Relaxed structures: Sn2GeSi

In Sn2GeSi, a fraction x of the Sn atoms was replaced by Pb. Every composition used one cell of 8 atoms with 4 of these sites, and the atoms and the lattice relaxed.

SnPbGeSi (Pmm2), relaxed in LDA:
{"group": "Pmm2", "cell": {"a": 4.13, "b": 4.326, "c": 6.294}, "sites": [["Ge", "1c", 0.5, 0, 0.5275], ["Pb", "1d", 0.5, 0.5, 0.2734], ["Si", "1a", 0, 0, 0.7356], ["Sn", "1b", 0, 0.5, 0.9635]]}

Pb2GeSi (Pmm2), relaxed in LDA:
{"group": "Pmm2", "cell": {"a": 3.873, "b": 4.474, "c": 6.76}, "sites": [["Ge", "1a", 0, 0, 0.5264], ["Pb", "1b", 0, 0.5, 0.2942], ["Pb", "1d", 0.5, 0.5, 0.9501], ["Si", "1c", 0.5, 0, 0.7293]]}
